Relaxed structures: Zr2N2Te

In Zr2N2Te, every N atom was replaced by P or As. Each began in the structure of Zr2N2Te, and the atoms and the lattice relaxed within its symmetry.

Zr2P2Te (Immm), relaxed in PBEsol (Quantum ESPRESSO):
{"group": "Immm", "cell": {"a": 3.805, "b": 5.122, "c": 12.304}, "sites": [["P", "4j", 0, 0.5, 0.1758], ["Te", "2b", 0, 0.5, 0.5], ["Zr", "4i", 0, 0, 0.1824]]}

Zr2As2Te (Immm), relaxed in PBEsol (Quantum ESPRESSO):
{"group": "Immm", "cell": {"a": 3.85, "b": 5.286, "c": 12.26}, "sites": [["As", "4j", 0, 0.5, 0.1673], ["Te", "2b", 0, 0.5, 0.5], ["Zr", "4i", 0, 0, 0.1801]]}
